Magnetic moments of LiCdNiF6 (P-31c)

The starting structure is that of LiCdCoF6 (P-31c), with Co replaced by Ni.

Method
VASP relaxed the atoms and the lattice in PBE+U, with PBE PAW potentials (Li_sv, F, Ni_pv, Cd), a 520 eV cutoff, Gaussian smearing of 0.05 eV, U = 6.2 eV on Ni d and 5×5×3 k-points along the computed cell's own vectors. r2SCAN was run once at that geometry, with no U, from the same starting spins. The spins are collinear and spin–orbit coupling is left out, so no moment has an orbital part. An atom's moment is the part within a sphere round it, so the atoms' moments needn't add up to the cell's. In a test, such moments on V to Ni lay typically 0.2 to 0.4 μB from measured ordered moments. In a test, a search of spin orders like the one below ended with antiparallel spins for three in four known antiferromagnets, and with parallel ones for seven in eight ferromagnets.

Computing times, on virtual CPUs of a shared Intel Xeon server
Method | k-points | Work | Runs | Total CPU time
PBE+U (VASP) | 5×5×3 | 1 cell of 18 atoms, relaxed | 9 | 1.7 h
r2SCAN (VASP) | 5×5×3 | 1 cell of 18 atoms, fixed geometry | 1 | 46 min
A total includes any relaxation, mostly from another method's geometry, and further runs for band edges, spin states, other properties or references, whose cells and meshes can differ.

The PBE+U formation energy is against the pure elements, each relaxed by the same method but with no U on Ni. It includes the fitted corrections of Wang et al. (2021) that the Materials Project uses: −0.462 eV for each F and −2.541 eV for each Ni. In a test on known compounds, such values lay typically 0.05 eV per atom from measured enthalpies, and over 0.18 in one case of ten. It doesn't show whether the crystal is stable against other compounds.

Structure
The crystal is trigonal (P-31c). Its 18-atom cell in POSCAR format:
LiCdNiF6
1.0
5.1532 0 0
-2.5766 4.4628 0
0 0 9.6357
Li F Ni Cd
2 12 2 2
Direct
0.3333 0.6667 0.25
0.6667 0.3333 0.75
0.9829 0.6347 0.3605
0.6518 0.0171 0.3605
0.0171 0.3653 0.6395
0.6347 0.9829 0.8605
0.3482 0.3653 0.8605
0.6347 0.6518 0.6395
0.3653 0.0171 0.1395
0.9829 0.3482 0.1395
0.0171 0.6518 0.8605
0.3482 0.9829 0.6395
0.3653 0.3482 0.3605
0.6518 0.6347 0.1395
0.6667 0.3333 0.25
0.3333 0.6667 0.75
0 0 0
0 0 0.5

Spin moments in μB, in the same order of atoms:
PBE+U: 0.00 0.00 0.10 0.10 −0.10 −0.10 −0.10 −0.10 0.10 0.10 −0.10 −0.10 0.10 0.10 2.33 −2.33 0.00 0.00
r2SCAN: 0.00 0.00 0.12 0.12 −0.12 −0.12 −0.12 −0.12 0.12 0.12 −0.12 −0.12 0.12 0.12 2.21 −2.21 0.00 0.00

Results
Property | Method and value
Net spin moment of the 18-atom cell | PBE+U gives 0.00 μB, r2SCAN gives 0.00 μB
Formation energy | PBE+U gives −2.420 eV/atom
Volume | PBE+U gives 12.31 Å³ per atom

In PBE+U the state given has antiparallel spins that cancel, and a gap at the computed k-points. Its spins started with sizes of 3 μB on Ni. The crystal was first relaxed from a start with parallel spins, and one other pattern of signs was then tried at that geometry. That lay 2 meV per atom of Ni below the first state, so it was relaxed in its turn and is the one given. The first had parallel spins, with a net moment of 6.00 μB for this cell. So small a difference leaves the true order open. The relaxation kept the symmetry of the atoms and their starting spins. Any distortions of under 0.02 Å were then averaged out.